Relaxed structures: Pt2MnGa

In Pt2MnGa, every Mn atom was replaced by Be, W or Re. Each began in the structure of Pt2MnGa, and the atoms and the lattice relaxed within its symmetry.

Pt2ReGa (Fm-3m), held on the lattice of Pt2MnGa, spin-polarized, relaxed in PBEsol (VASP):
{"group": "Fm-3m", "cell": {"a": 6.134}, "sites": [["Ga", "4a", 0, 0, 0], ["Pt", "8c", 0.25, 0.25, 0.25], ["Re", "4b", 0, 0, 0.5]]}
